Tetragonal Sc2CuGa8 from first principles

This crystal was modelled from Lu2CoGa8 (P4/mmm) by replacing Co by Cu, then replacing Lu by Sc.

Method
Structure relaxed by r2SCAN in our DFT code. Relaxed separately: PBE (VASP) and the machine-learned potential PET-OMat-S.

Computing times, on virtual CPUs of a shared Intel Xeon (Granite Rapids) server
Method | k-points | Work | Runs | Total CPU time
r2SCAN+SOC (our DFT code) | 8×8×3 | 4 cells of 11 atoms, fixed geometry | 11 | 2 h
PET-OMat-S | n/a | 4 cells of 11 atoms, relaxed, some with phonons and elastic constants | 82 | 0.6 min
This crystal was computed as one of a series. A total includes any relaxation, mostly from another method's geometry, and further runs for band edges, spin states, other properties or references, whose cells and meshes can differ.

The density of states is a broadened average over interpolated bands, and can be 20% or more from the value at the Fermi level itself.

Structure
The crystal is tetragonal, P4/mmm (No. 123), with a = 4.178 Å, c = 10.538 Å. Its sites are Cu 1a (0, 0, 0); Ga 4i (0, 1/2, 0.1276), 2e (0, 1/2, 1/2), 2h (1/2, 1/2, 0.3059); Sc 2g (0, 0, 0.3131).

Properties
Property | Method and value
Formation energy (eV/atom) | r2SCAN gives −0.386, PBE gives −0.363, PET-OMat-S gives −0.371
Volume per atom (Å³) | r2SCAN gives 16.72, PBE gives 17.42, PET-OMat-S gives 17.37
Bulk modulus (GPa) | PET-OMat-S gives 72
Density of states within 0.4 eV of E_F (states/eV per atom) | r2SCAN gives 0.35, PBE gives 0.39

It has no band gap in r2SCAN, and the states at the Fermi level are mainly Ga p and Sc d.

Stability
At 0 K, PET-OMat-S finds no imaginary vibration in a supercell of 44 atoms.